Relaxed structures: Nb2C

The outermost plane of Nb on both faces of a (010) film of Nb2C was replaced by Ti, V or Zr. The film has 30 atoms in its cell. They relaxed, at the in-plane lattice that an earlier step gave it.

A (010) film of Nb2C, about 8 Å thick, relaxed in PBEsol:
30
Lattice="4.9485 0 0 0 10.8693 0 0 0 19.1458" pbc="T T F"
C 4.932 1.308 6.514
C 2.491 6.743 6.514
Nb 3.654 5.065 6.604
Nb 3.769 10.5 6.604
Nb 1.07 3.1 6.662
Nb 1.405 8.535 6.662
Nb 1.279 0.476 8.001
Nb 3.706 2.269 8.001
C 2.421 4.096 7.995
Nb 1.195 5.911 8.001
Nb 3.717 7.704 8.001
C 0.053 9.531 7.995
C 0.013 1.34 9.573
Nb 1.194 3.194 9.573
Nb 3.65 4.965 9.573
C 2.461 6.774 9.573
Nb 1.28 8.628 9.573
Nb 3.773 10.399 9.573
Nb 1.279 0.476 11.144
Nb 3.706 2.269 11.144
Nb 1.195 5.911 11.144
Nb 3.717 7.704 11.144
C 2.421 4.096 11.151
C 0.053 9.531 11.151
Nb 1.07 3.1 12.484
Nb 3.654 5.065 12.542
Nb 1.405 8.535 12.484
Nb 3.769 10.5 12.542
C 4.932 1.308 12.632
C 2.491 6.743 12.632

A (010) film of Nb2C, about 8 Å thick, relaxed in r2SCAN:
30
Lattice="4.9485 0 0 0 10.8693 0 0 0 19.1458" pbc="T T F"
C 0.015 1.298 6.481
Nb 3.628 5.065 6.545
C 2.459 6.733 6.481
Nb 3.795 10.5 6.545
Nb 1.062 3.113 6.613
Nb 1.412 8.548 6.613
Nb 1.315 0.47 7.979
Nb 3.737 2.274 7.98
C 2.422 4.103 7.975
Nb 1.159 5.905 7.979
Nb 3.686 7.708 7.98
C 0.052 9.538 7.975
C 0.04 1.329 9.573
Nb 1.206 3.188 9.573
Nb 3.641 4.963 9.573
C 2.434 6.763 9.573
Nb 1.268 8.623 9.573
Nb 3.782 10.398 9.573
Nb 1.315 0.47 11.167
Nb 3.737 2.274 11.166
C 2.422 4.103 11.171
Nb 1.159 5.905 11.167
Nb 3.686 7.708 11.166
C 0.052 9.538 11.171
Nb 1.062 3.113 12.533
Nb 1.412 8.548 12.533
Nb 3.628 5.065 12.6
Nb 3.795 10.5 12.6
C 0.015 1.298 12.665
C 2.459 6.733 12.665

A (010) film of Nb2C, about 8 Å thick, with Ti for the outermost Nb, relaxed in PBEsol:
30
Lattice="4.9485 0 0 0 10.8693 0 0 0 19.1183" pbc="T T F"
C 4.939 1.343 6.552
Ti 3.62 5.099 6.644
C 2.484 6.777 6.552
Ti 3.802 10.534 6.644
Ti 1.138 3.038 6.658
Ti 1.336 8.473 6.658
Nb 1.257 0.475 7.99
Nb 3.7 2.267 7.999
C 2.406 4.084 7.952
Nb 1.217 5.91 7.99
Nb 3.723 7.701 7.999
C 0.068 9.518 7.952
C 0.029 1.351 9.559
Nb 1.207 3.209 9.559
Nb 3.635 4.956 9.559
C 2.445 6.785 9.559
Nb 1.267 8.644 9.559
Nb 3.787 10.391 9.559
Nb 1.257 0.475 11.128
Nb 3.7 2.267 11.119
Nb 1.217 5.91 11.128
Nb 3.723 7.701 11.119
C 2.406 4.084 11.167
C 0.068 9.518 11.167
Ti 1.138 3.038 12.46
Ti 3.62 5.099 12.474
Ti 1.336 8.473 12.46
Ti 3.802 10.534 12.474
C 4.939 1.343 12.567
C 2.484 6.777 12.567

A (010) film of Nb2C, about 8 Å thick, with Ti for the outermost Nb, relaxed in r2SCAN:
30
Lattice="4.9485 0 0 0 10.8693 0 0 0 19.1183" pbc="T T F"
C 0.011 1.342 6.518
C 2.463 6.777 6.518
Ti 1.152 3.034 6.608
Ti 3.611 5.107 6.598
Ti 1.322 8.469 6.608
Ti 3.811 10.541 6.598
C 2.41 4.089 7.924
C 0.064 9.523 7.924
Nb 1.286 0.466 7.967
Nb 3.722 2.275 7.974
Nb 1.189 5.9 7.967
Nb 3.701 7.709 7.974
C 0.052 1.343 9.559
Nb 1.222 3.196 9.559
Nb 3.628 4.964 9.559
C 2.422 6.777 9.559
Nb 1.252 8.631 9.559
Nb 3.795 10.399 9.559
Nb 3.722 2.275 11.144
Nb 3.701 7.709 11.144
Nb 1.286 0.466 11.152
C 2.41 4.089 11.194
Nb 1.189 5.9 11.152
C 0.064 9.523 11.194
Ti 1.152 3.034 12.51
Ti 3.611 5.107 12.52
Ti 1.322 8.469 12.51
Ti 3.811 10.541 12.52
C 0.011 1.342 12.6
C 2.463 6.777 12.6

A (010) film of Nb2C, about 8 Å thick, with V for the outermost Nb, relaxed in PBEsol:
30
Lattice="4.9485 0 0 0 10.8693 0 0 0 19.1183" pbc="T T F"
C 4.899 1.324 6.558
C 2.523 6.758 6.558
V 0.986 3.005 6.833
V 3.639 5.158 6.839
V 1.488 8.44 6.833
V 3.784 10.593 6.839
C 2.374 4.064 7.903
C 0.1 9.499 7.903
Nb 1.254 0.478 7.994
Nb 3.666 2.271 8.005
Nb 1.22 5.913 7.994
Nb 3.757 7.706 8.005
C 0.006 1.356 9.559
Nb 1.163 3.2 9.559
Nb 3.633 4.969 9.559
C 2.468 6.79 9.559
Nb 1.311 8.635 9.559
Nb 3.789 10.403 9.559
Nb 1.254 0.478 11.124
Nb 3.666 2.271 11.113
Nb 1.22 5.913 11.124
Nb 3.757 7.706 11.113
C 2.374 4.064 11.215
C 0.1 9.499 11.215
V 0.986 3.005 12.286
V 3.639 5.158 12.28
V 1.488 8.44 12.286
V 3.784 10.593 12.28
C 4.899 1.324 12.56
C 2.523 6.758 12.56

A (010) film of Nb2C, about 8 Å thick, with V for the outermost Nb, relaxed in r2SCAN:
30
Lattice="4.9485 0 0 0 10.8693 0 0 0 19.1183" pbc="T T F"
C 4.894 1.313 6.525
C 2.529 6.748 6.525
V 0.953 3.019 6.796
V 3.646 5.153 6.811
V 1.521 8.453 6.796
V 3.777 10.587 6.811
C 2.366 4.068 7.876
C 0.108 9.503 7.876
Nb 1.264 0.48 7.971
Nb 3.67 2.275 7.983
Nb 1.211 5.915 7.971
Nb 3.753 7.709 7.983
C 0.008 1.35 9.559
Nb 1.156 3.197 9.559
Nb 3.632 4.964 9.559
C 2.466 6.784 9.559
Nb 1.318 8.632 9.559
Nb 3.791 10.399 9.559
Nb 1.264 0.48 11.147
Nb 3.67 2.275 11.135
Nb 1.211 5.915 11.147
Nb 3.753 7.709 11.135
C 2.366 4.068 11.242
C 0.108 9.503 11.242
V 0.953 3.019 12.322
V 3.646 5.153 12.307
V 1.521 8.453 12.322
V 3.777 10.587 12.307
C 4.894 1.313 12.593
C 2.529 6.748 12.593

A (010) film of Nb2C, about 8 Å thick, with Zr for the outermost Nb, relaxed in PBEsol:
30
Lattice="4.9485 0 0 0 10.8693 0 0 0 19.1183" pbc="T T F"
Zr 1.261 3.06 6.413
Zr 1.214 8.495 6.413
C 4.921 1.369 6.546
Zr 3.717 5.056 6.459
C 2.502 6.804 6.546
Zr 3.706 10.49 6.459
Nb 1.23 0.467 7.989
Nb 3.694 2.257 8.016
C 2.454 4.094 7.976
Nb 1.244 5.902 7.989
Nb 3.729 7.691 8.016
C 0.02 9.529 7.976
C 0.022 1.348 9.559
Nb 1.23 3.21 9.559
Nb 3.673 4.962 9.559
C 2.452 6.783 9.559
Nb 1.245 8.644 9.559
Nb 3.75 10.397 9.559
Nb 1.23 0.467 11.129
Nb 3.694 2.257 11.103
C 2.454 4.094 11.142
Nb 1.244 5.902 11.129
Nb 3.729 7.691 11.103
C 0.02 9.529 11.142
C 4.921 1.369 12.573
C 2.502 6.804 12.573
Zr 1.261 3.06 12.705
Zr 3.717 5.056 12.659
Zr 1.214 8.495 12.705
Zr 3.706 10.49 12.659

A (010) film of Nb2C, about 8 Å thick, with Zr for the outermost Nb, relaxed in r2SCAN:
30
Lattice="4.9485 0 0 0 10.8693 0 0 0 19.1183" pbc="T T F"
Zr 1.303 3.042 6.33
Zr 1.172 8.477 6.33
Zr 3.698 5.082 6.392
Zr 3.725 10.517 6.392
C 0.008 1.387 6.524
C 2.466 6.822 6.524
C 2.468 4.094 7.94
C 0.006 9.529 7.94
Nb 1.273 0.443 7.966
Nb 3.727 2.262 7.998
Nb 1.201 5.878 7.966
Nb 3.695 7.697 7.998
C 0.057 1.339 9.559
Nb 1.265 3.192 9.559
Nb 3.665 4.974 9.559
C 2.417 6.774 9.559
Nb 1.209 8.626 9.559
Nb 3.757 10.408 9.559
Nb 3.727 2.262 11.12
Nb 3.695 7.697 11.12
Nb 1.273 0.443 11.153
C 2.468 4.094 11.178
Nb 1.201 5.878 11.153
C 0.006 9.529 11.178
C 0.008 1.387 12.595
C 2.466 6.822 12.595
Zr 3.698 5.082 12.726
Zr 3.725 10.517 12.726
Zr 1.303 3.042 12.789
Zr 1.172 8.477 12.789
